Relaxed structures: CaNbBi2O8

Films of CaNbBi2O8 were cut with (010) or (100) faces. Each has the bulk's composition, and bare surfaces. Indices refer to the conventional cell of the ordered crystal (Cmmm). The in-plane lattice was held at the bulk's, and all atoms relaxed.

CaNbBi2O8 (Cmmm), relaxed in PBEsol:
{"group": "Cmmm", "cell": {"a": 6.92, "b": 7.103, "c": 6.746}, "sites": [["Bi", "4l", 0, 0.5, 0.2519], ["Ca", "2a", 0, 0, 0], ["Nb", "2d", 0, 0, 0.5], ["O", "4i", 0, 0.3158, 0], ["O", "4j", 0, 0.2922, 0.5], ["O", "8o", 0.1892, 0, 0.2842]]}

CaNbBi2O8 (Cmmm), relaxed in r2SCAN+D3(BJ):
{"group": "Cmmm", "cell": {"a": 6.897, "b": 7.077, "c": 6.75}, "sites": [["Bi", "4l", 0, 0.5, 0.2517], ["Ca", "2a", 0, 0, 0], ["Nb", "2d", 0, 0, 0.5], ["O", "4i", 0, 0.3168, 0], ["O", "4j", 0, 0.2933, 0.5], ["O", "8o", 0.1902, 0, 0.2841]]}

The (010) surface of CaNbBi2O8 (Cmmm), 10.7 Å film, relaxed in r2SCAN:
36
Lattice="6.7632 0 0 0 6.919 0 0 0 23.0475" pbc="T T F"
O 0 0 6.586
O 3.382 0 6.589
O 1.934 2.172 7.828
O 4.829 2.172 7.828
O 1.934 4.747 7.828
O 4.829 4.747 7.828
Bi 1.714 0 7.855
Bi 5.049 0 7.855
Ca 0 3.46 7.869
Nb 3.382 3.46 8.166
O 0 0 9.212
O 3.382 0 9.408
O 3.382 3.46 10.001
O 0 3.46 10.149
Ca 0 0 11.524
Nb 3.382 0 11.524
O 1.928 1.305 11.524
O 4.835 1.305 11.524
Bi 1.637 3.46 11.524
Bi 5.127 3.46 11.524
O 1.928 5.614 11.524
O 4.835 5.614 11.524
O 0 3.46 12.899
O 3.382 3.46 13.046
O 3.382 0 13.64
O 0 0 13.836
Nb 3.382 3.46 14.882
Bi 1.714 0 15.193
Bi 5.049 0 15.193
O 1.934 2.172 15.22
O 4.829 2.172 15.22
Ca 0 3.46 15.179
O 1.934 4.747 15.22
O 4.829 4.747 15.22
O 0 0 16.461
O 3.382 0 16.458

The (010) surface of CaNbBi2O8 (Cmmm), 10.7 Å film, relaxed in PBEsol:
36
Lattice="6.7461 0 0 0 6.9198 0 0 0 23.0475" pbc="T T F"
O 0 0 6.578
O 3.373 0 6.578
O 1.929 2.181 7.829
O 4.817 2.181 7.829
O 1.929 4.739 7.829
O 4.817 4.739 7.829
Bi 1.709 0 7.858
Bi 5.037 0 7.858
Ca 0 3.46 7.883
Nb 3.373 3.46 8.17
O 0 0 9.224
O 3.373 0 9.421
O 3.373 3.46 10.012
O 0 3.46 10.138
Ca 0 0 11.524
Nb 3.373 0 11.524
O 1.918 1.301 11.524
O 4.828 1.301 11.524
Bi 1.633 3.46 11.524
Bi 5.113 3.46 11.524
O 1.918 5.619 11.524
O 4.828 5.619 11.524
O 0 3.46 12.909
O 3.373 3.46 13.036
O 3.373 0 13.627
O 0 0 13.824
Nb 3.373 3.46 14.877
Bi 1.709 0 15.19
Bi 5.037 0 15.19
O 1.929 2.181 15.219
O 4.817 2.181 15.219
Ca 0 3.46 15.165
O 1.929 4.739 15.219
O 4.817 4.739 15.219
O 0 0 16.469
O 3.373 0 16.47

The (010) surface of CaNbBi2O8 (Cmmm), 10.7 Å film, relaxed in r2SCAN+D3(BJ):
36
Lattice="6.7502 0 0 0 6.8972 0 0 0 23.0475" pbc="T T F"
O 0 0 6.595
O 3.375 0 6.598
O 1.928 2.165 7.84
O 4.822 2.165 7.84
O 1.928 4.732 7.84
O 4.822 4.732 7.84
Bi 1.71 0 7.865
Bi 5.04 0 7.865
Ca 0 3.449 7.873
Nb 3.375 3.449 8.178
O 0 0 9.22
O 3.375 0 9.415
O 3.375 3.449 10.012
O 0 3.449 10.147
Ca 0 0 11.524
Nb 3.375 0 11.524
O 1.921 1.302 11.524
O 4.829 1.302 11.524
Bi 1.631 3.449 11.524
Bi 5.119 3.449 11.524
O 1.921 5.596 11.524
O 4.829 5.596 11.524
O 0 3.449 12.9
O 3.375 3.449 13.036
O 3.375 0 13.633
O 0 0 13.828
Nb 3.375 3.449 14.87
Bi 1.71 0 15.182
Bi 5.04 0 15.182
O 1.928 2.165 15.207
O 4.822 2.165 15.207
Ca 0 3.449 15.174
O 1.928 4.732 15.207
O 4.822 4.732 15.207
O 3.375 0 16.45
O 0 0 16.453

The (100) surface of CaNbBi2O8 (Cmmm), 10.4 Å film, relaxed in r2SCAN:
36
Lattice="6.7632 0 0 0 7.1035 0 0 0 22.5395" pbc="T T F"
O 1.948 3.552 6.592
O 4.815 3.552 6.592
O 3.382 1.385 7.667
Nb 3.382 3.552 7.661
O 3.382 5.719 7.667
O 0 1.286 7.756
Ca 0 3.552 7.765
O 0 5.817 7.756
Bi 1.698 0 7.898
Bi 5.065 0 7.898
O 1.871 3.552 9.247
O 4.892 3.552 9.247
O 1.912 0 9.947
O 4.851 0 9.947
Ca 0 0 11.27
Nb 3.382 0 11.27
O 3.382 2.029 11.27
O 0 2.234 11.27
Bi 1.686 3.552 11.27
Bi 5.077 3.552 11.27
O 0 4.869 11.27
O 3.382 5.075 11.27
O 1.912 0 12.593
O 4.851 0 12.593
O 1.871 3.552 13.293
O 4.892 3.552 13.293
Bi 1.698 0 14.642
Bi 5.065 0 14.642
O 0 1.286 14.784
Ca 0 3.552 14.774
O 0 5.817 14.784
O 3.382 1.385 14.873
Nb 3.382 3.552 14.878
O 3.382 5.719 14.873
O 1.948 3.552 15.947
O 4.815 3.552 15.947

The (100) surface of CaNbBi2O8 (Cmmm), 10.4 Å film, relaxed in PBEsol:
36
Lattice="6.7461 0 0 0 7.1027 0 0 0 22.5395" pbc="T T F"
O 1.935 3.551 6.599
O 4.811 3.551 6.599
O 3.373 1.397 7.642
O 3.373 5.706 7.642
O 0 1.294 7.73
Nb 3.373 3.551 7.674
O 0 5.808 7.73
Ca 0 3.551 7.764
Bi 1.694 0 7.894
Bi 5.052 0 7.894
O 1.87 3.551 9.232
O 4.876 3.551 9.232
O 1.905 0 9.954
O 4.841 0 9.954
Ca 0 0 11.27
Nb 3.373 0 11.27
O 3.373 2.025 11.27
O 0 2.226 11.27
Bi 1.685 3.551 11.27
Bi 5.061 3.551 11.27
O 0 4.877 11.27
O 3.373 5.078 11.27
O 1.905 0 12.586
O 4.841 0 12.586
O 1.87 3.551 13.308
O 4.876 3.551 13.308
Bi 1.694 0 14.646
Bi 5.052 0 14.646
O 0 1.294 14.81
Ca 0 3.551 14.775
O 0 5.808 14.81
O 3.373 1.397 14.898
Nb 3.373 3.551 14.865
O 3.373 5.706 14.898
O 1.935 3.551 15.941
O 4.811 3.551 15.941

The (100) surface of CaNbBi2O8 (Cmmm), 10.4 Å film, relaxed in r2SCAN+D3(BJ):
36
Lattice="6.7502 0 0 0 7.0775 0 0 0 22.5395" pbc="T T F"
O 1.942 3.539 6.596
O 4.808 3.539 6.596
O 3.375 1.38 7.676
Nb 3.375 3.539 7.665
O 3.375 5.697 7.676
O 0 1.284 7.765
Ca 0 3.539 7.776
O 0 5.793 7.765
Bi 1.694 0 7.904
Bi 5.056 0 7.904
O 1.867 3.539 9.25
O 4.883 3.539 9.25
O 1.906 0 9.95
O 4.844 0 9.95
Ca 0 0 11.27
Nb 3.375 0 11.27
O 3.375 2.025 11.27
O 0 2.224 11.27
Bi 1.684 3.539 11.27
Bi 5.067 3.539 11.27
O 0 4.853 11.27
O 3.375 5.053 11.27
O 1.906 0 12.59
O 4.844 0 12.59
O 1.867 3.539 13.29
O 4.883 3.539 13.29
Bi 1.694 0 14.636
Bi 5.056 0 14.636
O 0 1.284 14.775
Ca 0 3.539 14.764
O 0 5.793 14.775
O 3.375 1.38 14.864
Nb 3.375 3.539 14.874
O 3.375 5.697 14.864
O 1.942 3.539 15.944
O 4.808 3.539 15.944
